Computed properties of GdY5 (Amm2)

The starting structure is that of Y (P6_3/mmc), with 1/6 of the Y replaced by Gd in one ordered arrangement.

Method
The DFT code relaxed the cell in PBEsol, with the DFT code's soft PAW datasets, plane waves to 420 eV, Gaussian smearing of 0.1 eV. That geometry also served for r2SCAN. A copy was also relaxed with the machine-learned potential SevenNet-l3i5.

Computing times, on virtual CPUs of a shared Intel Xeon (Granite Rapids) server
Method | k-points | One run
PBEsol | 10×6×10 | 75 s on 16 CPUs
r2SCAN | 10×6×10 | 2.6 min on 6 CPUs
SevenNet-l3i5 | n/a | under 1 s on 1 CPU
One run is the wall time to compute the 6-atom cell from scratch, at fixed geometry with those k-points, plus any analysis of its bands, orbitals and charges, which differs between methods.

PBEsol: Without U the 4f levels lie too near the Fermi level. r2SCAN: Without U the 4f levels lie too near the Fermi level. The density of states is a broadened average over interpolated bands, and can be 20% or more from the value at the Fermi level itself. Bulk GdY5 was computed with parallel spins. At its relaxed geometry under PBEsol, the lower of two antiparallel starts ends within 15 meV per magnetic atom, so the true order is left open.

Structure
The crystal is orthorhombic (Amm2). Its primitive cell in extended XYZ format, in Å:
6
Lattice="0 -3.5848 0 5.6094 0 0 0 1.7924 9.3175" pbc="T T T"
Y 2.805 -1.792 1.045
Y 2.805 0 4.139
Y 0 -1.792 5.179
Y 2.805 -1.792 7.241
Y 0 0 8.284
Gd 0 0 2.064

Stability
At 0 K, SevenNet-l3i5 finds no imaginary vibration in a supercell of 48 atoms.

Properties
Property | Method and value
Formation energy (eV/atom) | PBEsol gives 0.003, SevenNet-l3i5 gives 0.002
Spin moment per atom (μB) | PBEsol gives 1.29, r2SCAN gives 1.84
Volume per atom (Å³) | PBEsol gives 31.23, SevenNet-l3i5 gives 32.94
Bulk modulus (GPa) | SevenNet-l3i5 gives 39
Density of states at E_F (states/eV per atom) | PBEsol gives 1.90, r2SCAN gives 0.83

It has no band gap in PBEsol, and the states at the Fermi level are mainly Y d.